Relaxed structures: In3Ga4P6As

Biaxial strain was applied to In3Ga4P6As in the (100) plane. Positive strain is tensile. Indices refer to the conventional cell of the ordered crystal (Cm). The atoms and the rest of the lattice relaxed, so that the only stress is the imposed one.

In3Ga4P6As (Cm), relaxed in PBEsol (VASP):
{"group": "Cm", "cell": {"a": 17.459, "b": 3.994, "c": 9.801, "beta": 112.06}, "sites": [["As", "2a", 0.3579, 0.5, 0.8236], ["Ga", "2a", 0.0016, 0, 0.0046], ["Ga", "2a", 0.2122, 0.5, 0.1367], ["Ga", "2a", 0.2854, 0, 0.8598], ["Ga", "2a", 0.3575, 0.5, 0.5712], ["In", "2a", 0.0728, 0.5, 0.7225], ["In", "2a", 0.147, 0, 0.4241], ["In", "2a", 0.4225, 0, 0.2816], ["P", "2a", 0.0707, 0.5, 0.9799], ["P", "2a", 0.1499, 0, 0.6836], ["P", "2a", 0.2241, 0.5, 0.3852], ["P", "2a", 0.2753, 0, 0.0937], ["P", "2a", 0.4241, 0, 0.5415], ["P", "2a", 0.4992, 0.5, 0.2421]]}

In3Ga4P6As (Cm), -0.75% biaxial strain in the (100) plane, relaxed in r2SCAN (VASP):
{"group": "Cm", "cell": {"a": 17.601, "b": 3.975, "c": 9.759, "beta": 112.03}, "sites": [["As", "2a", 0.3582, 0.5, 0.8242], ["Ga", "2a", 0.0014, 0, 0.0043], ["Ga", "2a", 0.2118, 0.5, 0.1363], ["Ga", "2a", 0.2854, 0, 0.8592], ["Ga", "2a", 0.3574, 0.5, 0.5712], ["In", "2a", 0.0726, 0.5, 0.7219], ["In", "2a", 0.1468, 0, 0.4235], ["In", "2a", 0.4221, 0, 0.2808], ["P", "2a", 0.0708, 0.5, 0.9803], ["P", "2a", 0.1503, 0, 0.6842], ["P", "2a", 0.2245, 0.5, 0.3858], ["P", "2a", 0.2753, 0, 0.0936], ["P", "2a", 0.4243, 0, 0.5421], ["P", "2a", 0.4994, 0.5, 0.2427]]}

In3Ga4P6As (Cm), -0.75% biaxial strain in the (100) plane, relaxed in PBEsol (VASP):
{"group": "Cm", "cell": {"a": 17.541, "b": 3.964, "c": 9.728, "beta": 112.01}, "sites": [["As", "2a", 0.3582, 0.5, 0.8242], ["Ga", "2a", 0.0016, 0, 0.0042], ["Ga", "2a", 0.2119, 0.5, 0.1363], ["Ga", "2a", 0.2853, 0, 0.8593], ["Ga", "2a", 0.3574, 0.5, 0.571], ["In", "2a", 0.0725, 0.5, 0.7218], ["In", "2a", 0.1467, 0, 0.4235], ["In", "2a", 0.4221, 0, 0.2809], ["P", "2a", 0.0709, 0.5, 0.9804], ["P", "2a", 0.1502, 0, 0.6841], ["P", "2a", 0.2243, 0.5, 0.3857], ["P", "2a", 0.2753, 0, 0.0939], ["P", "2a", 0.4243, 0, 0.542], ["P", "2a", 0.4993, 0.5, 0.2427]]}

In3Ga4P6As (Cm), -1.5% biaxial strain in the (100) plane, relaxed in r2SCAN (VASP):
{"group": "Cm", "cell": {"a": 17.682, "b": 3.945, "c": 9.686, "beta": 111.98}, "sites": [["As", "2a", 0.3585, 0.5, 0.8249], ["Ga", "2a", 0.0013, 0, 0.0041], ["Ga", "2a", 0.2116, 0.5, 0.136], ["Ga", "2a", 0.2853, 0, 0.8588], ["Ga", "2a", 0.3574, 0.5, 0.5712], ["In", "2a", 0.0723, 0.5, 0.721], ["In", "2a", 0.1465, 0, 0.4228], ["In", "2a", 0.4215, 0, 0.28], ["P", "2a", 0.071, 0.5, 0.9807], ["P", "2a", 0.1506, 0, 0.6846], ["P", "2a", 0.2248, 0.5, 0.3864], ["P", "2a", 0.2753, 0, 0.0938], ["P", "2a", 0.4244, 0, 0.5425], ["P", "2a", 0.4995, 0.5, 0.2433]]}

In3Ga4P6As (Cm), -1.5% biaxial strain in the (100) plane, relaxed in PBEsol (VASP):
{"group": "Cm", "cell": {"a": 17.626, "b": 3.934, "c": 9.654, "beta": 111.96}, "sites": [["As", "2a", 0.3585, 0.5, 0.8249], ["Ga", "2a", 0.0015, 0, 0.0039], ["Ga", "2a", 0.2117, 0.5, 0.1359], ["Ga", "2a", 0.2853, 0, 0.8589], ["Ga", "2a", 0.3573, 0.5, 0.5709], ["In", "2a", 0.0722, 0.5, 0.721], ["In", "2a", 0.1464, 0, 0.4228], ["In", "2a", 0.4216, 0, 0.2801], ["P", "2a", 0.0711, 0.5, 0.9808], ["P", "2a", 0.1505, 0, 0.6846], ["P", "2a", 0.2247, 0.5, 0.3863], ["P", "2a", 0.2753, 0, 0.0941], ["P", "2a", 0.4244, 0, 0.5425], ["P", "2a", 0.4995, 0.5, 0.2434]]}

In3Ga4P6As (Cm), -2.25% biaxial strain in the (100) plane, relaxed in r2SCAN (VASP):
{"group": "Cm", "cell": {"a": 17.763, "b": 3.915, "c": 9.612, "beta": 111.95}, "sites": [["As", "2a", 0.3587, 0.5, 0.8256], ["Ga", "2a", 0.0012, 0, 0.0038], ["Ga", "2a", 0.2113, 0.5, 0.1356], ["Ga", "2a", 0.2852, 0, 0.8582], ["Ga", "2a", 0.3573, 0.5, 0.5712], ["In", "2a", 0.0721, 0.5, 0.7202], ["In", "2a", 0.1462, 0, 0.4221], ["In", "2a", 0.4211, 0, 0.2791], ["P", "2a", 0.0712, 0.5, 0.9812], ["P", "2a", 0.1509, 0, 0.685], ["P", "2a", 0.2251, 0.5, 0.387], ["P", "2a", 0.2753, 0, 0.0939], ["P", "2a", 0.4246, 0, 0.543], ["P", "2a", 0.4997, 0.5, 0.244]]}

In3Ga4P6As (Cm), -2.25% biaxial strain in the (100) plane, relaxed in PBEsol (VASP):
{"group": "Cm", "cell": {"a": 17.715, "b": 3.904, "c": 9.581, "beta": 111.92}, "sites": [["As", "2a", 0.3589, 0.5, 0.8257], ["Ga", "2a", 0.0014, 0, 0.0036], ["Ga", "2a", 0.2114, 0.5, 0.1354], ["Ga", "2a", 0.2852, 0, 0.8584], ["Ga", "2a", 0.3572, 0.5, 0.5708], ["In", "2a", 0.072, 0.5, 0.7201], ["In", "2a", 0.146, 0, 0.422], ["In", "2a", 0.4211, 0, 0.2793], ["P", "2a", 0.0713, 0.5, 0.9813], ["P", "2a", 0.1508, 0, 0.6851], ["P", "2a", 0.225, 0.5, 0.3869], ["P", "2a", 0.2754, 0, 0.0943], ["P", "2a", 0.4246, 0, 0.5431], ["P", "2a", 0.4997, 0.5, 0.2441]]}

In3Ga4P6As (Cm), -2.25% biaxial strain in the (100) plane, other dimensions held, relaxed in r2SCAN (VASP):
{"group": "Cm", "cell": {"a": 17.468, "b": 3.915, "c": 9.612, "beta": 111.63}, "sites": [["As", "2a", 0.3588, 0.5, 0.825], ["Ga", "2a", 0.0013, 0, 0.004], ["Ga", "2a", 0.2115, 0.5, 0.1358], ["Ga", "2a", 0.2855, 0, 0.8586], ["Ga", "2a", 0.3573, 0.5, 0.5714], ["In", "2a", 0.0723, 0.5, 0.7213], ["In", "2a", 0.1462, 0, 0.4224], ["In", "2a", 0.421, 0, 0.2801], ["P", "2a", 0.071, 0.5, 0.9811], ["P", "2a", 0.151, 0, 0.6846], ["P", "2a", 0.2251, 0.5, 0.3862], ["P", "2a", 0.2751, 0, 0.0933], ["P", "2a", 0.4246, 0, 0.5429], ["P", "2a", 0.4994, 0.5, 0.2433]]}

In3Ga4P6As (Cm), -2.25% biaxial strain in the (100) plane, other dimensions held, relaxed in PBEsol (VASP):
{"group": "Cm", "cell": {"a": 17.404, "b": 3.904, "c": 9.581, "beta": 111.61}, "sites": [["As", "2a", 0.3588, 0.5, 0.825], ["Ga", "2a", 0.0014, 0, 0.0038], ["Ga", "2a", 0.2116, 0.5, 0.1357], ["Ga", "2a", 0.2854, 0, 0.8588], ["Ga", "2a", 0.3573, 0.5, 0.5712], ["In", "2a", 0.0723, 0.5, 0.7213], ["In", "2a", 0.1461, 0, 0.4223], ["In", "2a", 0.421, 0, 0.2802], ["P", "2a", 0.0711, 0.5, 0.9811], ["P", "2a", 0.1509, 0, 0.6845], ["P", "2a", 0.225, 0.5, 0.3862], ["P", "2a", 0.2751, 0, 0.0936], ["P", "2a", 0.4246, 0, 0.543], ["P", "2a", 0.4994, 0.5, 0.2434]]}
